Orthorhombic Mn2IrRh2PtAlGa from first principles

Mn2IrRh2PtAlGa was built from Mn2IrCo2PtAl2 (P-4m2) by replacing Co by Rh, then rearranging the Rh and Ir atoms into a pattern of space group P-4m2, then replacing 50% of the Al by Ga in an ordered pattern.

How was it computed?
We optimised the atoms and lattice with plane-wave PBEsol in our DFT code, keeping the symmetry. We then ran the hybrid HSE06 (our DFT code) on the result. For comparison we relaxed it with the machine-learned potential SevenNet-0.

Computing times, on virtual CPUs of a shared AMD EPYC server
Method | k-points | One run
PBEsol (our DFT code) | 6×6×6 | 4 min on 2 CPUs
r2SCAN (VASP) | 6×6×6 | not given
HSE06 (our DFT code) | 6×6×6 | 4.6 min on 16 CPUs
SevenNet-0 | n/a | under 1 s on 1 CPU
PBEsol+DMFT (w2dynamics) | 6×6×6 | not given
One run is the wall time to compute the 16-atom cell from scratch, at fixed geometry with those k-points, plus any analysis of its bands, orbitals and charges, which differs between methods. DMFT's k-points and times are for primitive cells, which can have fewer atoms, and one run covers its bands and all the iterations of its loop.

The formation energy's elemental references include antiferromagnetic fcc Mn. HSE06 tends to make a metal's bands too wide and its moments too large, so a GGA is often nearer to measurement. The density of states is a broadened average over interpolated bands, and can be 20% or more from the value at the Fermi level itself. The spins were started parallel, and another order may lie lower. The k-mesh alone can make changes of about 3% in the density of states, so its trend here is hardly resolved.

What does the calculation predict?
Method | Formation energy (eV/atom) | Spin moment per atom (μB) | Volume per atom (Å³) | Density of states within 0.4 eV of E_F (states/eV per atom)
PBEsol | −0.528 | 1.11 | 13.61 | 0.39
HSE06 | n/a | 1.18 | n/a | 0.13
SevenNet-0 | −0.587 | n/a | 14.17 | n/a

It has no band gap in PBEsol. It has none in HSE06 either. Dynamical mean-field theory (PBEsol+DMFT in w2dynamics; U = 6 eV and J = 0.76 eV on Mn d; U = 4.5 eV and J = 0.67 eV on Rh d) describes the paramagnet at 600 K. Such results depend on U and J. The paramagnet is a bad metal, in which d electrons of Mn scatter too strongly to form quasiparticles, so it has no mass enhancement. It has unscreened d moments of up to 3.9 μB.

What is known of its stability?
At 0 K, SevenNet-0 finds almost no stiffness against one strain.

Where are the atoms?
The crystal is orthorhombic, I212121 (No. 24), with a = 6.010 Å, b = 6.010 Å, c = 12.055 Å. Its sites are Ga 4c (0, 1/4, 0.8706); Al 4c (0, 1/4, 0.3718); Mn 4c (0, 1/4, 0.1275), 4c (0, 1/4, 0.6266); Rh 4a (0.751, 0, 1/4), 4a (0.249, 0, 1/4); Ir 4b (1/4, 0.999, 0); Pt 4b (1/4, 0.502, 0).